Relaxed structures: CuInSn2

Films of CuInSn2 with (110) faces were cut to different thicknesses. Each has the bulk's composition, and bare surfaces. Indices refer to the conventional cell of the ordered crystal (P4/mmm). The in-plane lattice was held at the bulk's, and all atoms relaxed.

CuInSn2 (P4/mmm), relaxed in r2SCAN+SOC (our DFT code):
{"group": "P4/mmm", "cell": {"a": 3.214, "c": 8.814}, "sites": [["Cu", "1a", 0, 0, 0], ["In", "1b", 0, 0, 0.5], ["Sn", "2h", 0.5, 0.5, 0.1974]]}

CuInSn2 (P4/mmm), relaxed in AM05 (SIESTA):
{"group": "P4/mmm", "cell": {"a": 3.202, "c": 8.678}, "sites": [["Cu", "1a", 0, 0, 0], ["In", "1b", 0, 0, 0.5], ["Sn", "2h", 0.5, 0.5, 0.2027]]}

The (110) surface of CuInSn2 (P4/mmm), 4.5 Å film, relaxed in r2SCAN (our DFT code):
8
Lattice="8.8446 0 0 0 4.5403 0 0 0 15.2628" pbc="T T F"
Sn 1.821 0 6.417
Sn 7.024 0 6.417
In 4.422 2.27 6.42
Cu 0 2.27 6.935
Cu 0 0 8.327
In 4.422 0 8.843
Sn 1.821 2.27 8.845
Sn 7.024 2.27 8.845

The (110) surface of CuInSn2 (P4/mmm), 4.5 Å film, relaxed in PBEsol (our DFT code):
8
Lattice="8.6209 0 0 0 4.5257 0 0 0 15.2628" pbc="T T F"
Sn 1.792 0 6.412
Sn 6.829 0 6.412
In 4.31 2.263 6.454
Cu 0 2.263 6.91
Cu 0 0 8.353
In 4.31 0 8.809
Sn 1.792 2.263 8.851
Sn 6.829 2.263 8.851

The (110) surface of CuInSn2 (P4/mmm), 4.5 Å film, relaxed in r2SCAN+SOC (our DFT code):
8
Lattice="8.833 0 0 0 4.5408 0 0 0 15.2628" pbc="T T F"
Sn 1.838 0 6.419
Sn 6.995 0 6.419
In 4.417 2.27 6.427
Cu 0 2.27 6.958
Cu 0 0 8.304
In 4.417 0 8.836
Sn 1.838 2.27 8.844
Sn 6.995 2.27 8.844

The (110) surface of CuInSn2 (P4/mmm), 4.5 Å film, relaxed in AM05 (SIESTA):
8
Lattice="8.6813 0 0 0 4.5271 0 0 0 15.2628" pbc="T T F"
Sn 1.849 0 6.379
Sn 6.833 0 6.379
In 4.341 2.264 6.437
Cu 0 2.264 6.943
Cu 0 0 8.32
In 4.341 0 8.826
Sn 1.849 2.264 8.883
Sn 6.833 2.264 8.883

The (110) surface of CuInSn2 (P4/mmm), 6.8 Å film, relaxed in r2SCAN (our DFT code):
12
Lattice="8.8446 0 0 0 4.5403 0 0 0 17.5256" pbc="T T F"
In 4.422 2.27 6.294
Sn 1.498 0 6.409
Sn 7.347 0 6.409
Cu 0 2.27 7.283
Cu 0 0 8.763
In 4.422 0 8.763
Sn 2.16 2.27 8.763
Sn 6.684 2.27 8.763
Cu 0 2.27 10.242
Sn 1.498 0 11.116
Sn 7.347 0 11.116
In 4.422 2.27 11.231

The (110) surface of CuInSn2 (P4/mmm), 6.8 Å film, relaxed in PBEsol (our DFT code):
12
Lattice="8.6209 0 0 0 4.5257 0 0 0 17.5256" pbc="T T F"
In 4.31 2.263 6.31
Sn 1.517 0 6.414
Sn 7.104 0 6.414
Cu 0 2.263 7.21
Cu 0 0 8.763
In 4.31 0 8.763
Sn 2.091 2.263 8.763
Sn 6.53 2.263 8.763
Cu 0 2.263 10.316
Sn 1.517 0 11.111
Sn 7.104 0 11.111
In 4.31 2.263 11.215

The (110) surface of CuInSn2 (P4/mmm), 6.8 Å film, relaxed in r2SCAN+SOC (our DFT code):
12
Lattice="8.833 0 0 0 4.5408 0 0 0 17.5256" pbc="T T F"
In 4.417 2.27 6.296
Sn 1.497 0 6.409
Sn 7.336 0 6.409
Cu 0 2.27 7.28
Cu 0 0 8.763
In 4.417 0 8.763
Sn 2.158 2.27 8.763
Sn 6.675 2.27 8.763
Cu 0 2.27 10.245
Sn 1.497 0 11.117
Sn 7.336 0 11.117
In 4.417 2.27 11.23

The (110) surface of CuInSn2 (P4/mmm), 6.8 Å film, relaxed in AM05 (SIESTA):
12
Lattice="8.6813 0 0 0 4.5271 0 0 0 17.5256" pbc="T T F"
In 4.341 2.264 6.228
Sn 1.529 0 6.379
Sn 7.152 0 6.379
Cu 0 2.264 7.289
Cu 0 0 8.763
In 4.341 0 8.763
Sn 2.169 2.264 8.763
Sn 6.513 2.264 8.763
Cu 0 2.264 10.237
Sn 1.529 0 11.146
Sn 7.152 0 11.146
In 4.341 2.264 11.298

The (110) surface of CuInSn2 (P4/mmm), 9.1 Å film, relaxed in r2SCAN (our DFT code):
16
Lattice="8.8446 0 0 0 4.5403 0 0 0 19.7883" pbc="T T F"
Sn 1.502 0 6.425
Sn 7.343 0 6.425
In 4.422 2.27 6.362
Cu 0 2.27 6.993
In 4.422 0 8.647
Sn 1.953 2.27 8.772
Sn 6.892 2.27 8.772
Cu 0 0 8.985
Cu 0 2.27 10.804
Sn 1.953 0 11.016
Sn 6.892 0 11.016
In 4.422 2.27 11.141
Cu 0 0 12.796
In 4.422 0 13.426
Sn 1.502 2.27 13.363
Sn 7.343 2.27 13.363

The (110) surface of CuInSn2 (P4/mmm), 9.1 Å film, relaxed in PBEsol (our DFT code):
16
Lattice="8.6209 0 0 0 4.5257 0 0 0 19.7883" pbc="T T F"
Sn 1.526 0 6.414
Sn 7.095 0 6.414
In 4.31 2.263 6.386
Cu 0 2.263 6.885
In 4.31 0 8.677
Sn 1.87 2.263 8.776
Sn 6.751 2.263 8.776
Cu 0 0 8.919
Cu 0 2.263 10.87
Sn 1.87 0 11.013
Sn 6.751 0 11.013
In 4.31 2.263 11.111
Cu 0 0 12.903
In 4.31 0 13.402
Sn 1.526 2.263 13.374
Sn 7.095 2.263 13.374

The (110) surface of CuInSn2 (P4/mmm), 9.1 Å film, relaxed in r2SCAN+SOC (our DFT code):
16
Lattice="8.833 0 0 0 4.5408 0 0 0 19.7883" pbc="T T F"
In 4.417 2.27 6.337
Sn 1.503 0 6.451
Sn 7.33 0 6.451
Cu 0 2.27 7.052
In 4.417 0 8.617
Sn 1.984 2.27 8.78
Sn 6.849 2.27 8.78
Cu 0 0 9.004
Cu 0 2.27 10.784
Sn 1.984 0 11.008
Sn 6.849 0 11.008
In 4.417 2.27 11.171
Cu 0 0 12.737
Sn 1.503 2.27 13.337
Sn 7.33 2.27 13.337
In 4.417 0 13.452

The (110) surface of CuInSn2 (P4/mmm), 11.3 Å film, relaxed in r2SCAN (our DFT code):
20
Lattice="8.8446 0 0 0 4.5403 0 0 0 22.0511" pbc="T T F"
In 4.422 2.27 6.281
Sn 1.522 0 6.397
Sn 7.323 0 6.397
Cu 0 2.27 7.046
In 4.422 0 8.579
Cu 0 0 8.746
Sn 1.983 2.27 8.78
Sn 6.862 2.27 8.78
Sn 1.641 0 11.026
Sn 7.203 0 11.026
Cu 0 2.27 11.026
In 4.422 2.27 11.026
Cu 0 0 13.305
Sn 1.983 2.27 13.272
Sn 6.862 2.27 13.272
In 4.422 0 13.472
Cu 0 2.27 15.005
Sn 1.522 0 15.655
Sn 7.323 0 15.655
In 4.422 2.27 15.771

The (110) surface of CuInSn2 (P4/mmm), 11.3 Å film, relaxed in PBEsol (our DFT code):
20
Lattice="8.6209 0 0 0 4.5257 0 0 0 22.0511" pbc="T T F"
Sn 1.533 0 6.428
Sn 7.088 0 6.428
In 4.31 2.263 6.375
Cu 0 2.263 6.921
In 4.31 0 8.659
Cu 0 0 8.792
Sn 1.867 2.263 8.797
Sn 6.754 2.263 8.797
Sn 1.695 0 11.026
Sn 6.926 0 11.026
Cu 0 2.263 11.026
In 4.31 2.263 11.026
Cu 0 0 13.259
Sn 1.867 2.263 13.254
Sn 6.754 2.263 13.254
In 4.31 0 13.392
Cu 0 2.263 15.131
Sn 1.533 0 15.623
Sn 7.088 0 15.623
In 4.31 2.263 15.676

The (110) surface of CuInSn2 (P4/mmm), 11.3 Å film, relaxed in r2SCAN+SOC (our DFT code):
20
Lattice="8.833 0 0 0 4.5408 0 0 0 22.0511" pbc="T T F"
In 4.417 2.27 6.284
Sn 1.52 0 6.396
Sn 7.313 0 6.396
Cu 0 2.27 7.037
In 4.417 0 8.587
Cu 0 0 8.75
Sn 1.975 2.27 8.779
Sn 6.858 2.27 8.779
Sn 1.642 0 11.026
Sn 7.191 0 11.026
Cu 0 2.27 11.026
In 4.417 2.27 11.026
Cu 0 0 13.301
Sn 1.975 2.27 13.272
Sn 6.858 2.27 13.272
In 4.417 0 13.464
Cu 0 2.27 15.014
Sn 1.52 0 15.656
Sn 7.313 0 15.656
In 4.417 2.27 15.767

The (110) surface of CuInSn2 (P4/mmm), 11.3 Å film, relaxed in AM05 (SIESTA):
20
Lattice="8.6813 0 0 0 4.5271 0 0 0 22.0511" pbc="T T F"
In 4.341 2.264 6.317
Sn 1.55 0 6.386
Sn 7.132 0 6.386
Cu 0 2.264 6.951
In 4.341 0 8.632
Cu 0 0 8.798
Sn 1.912 2.264 8.797
Sn 6.769 2.264 8.797
Sn 1.731 0 11.026
Sn 6.95 0 11.026
Cu 0 2.264 11.026
In 4.341 2.264 11.026
Cu 0 0 13.253
Sn 1.912 2.264 13.254
Sn 6.769 2.264 13.254
In 4.341 0 13.42
Cu 0 2.264 15.1
Sn 1.55 0 15.665
Sn 7.132 0 15.665
In 4.341 2.264 15.734
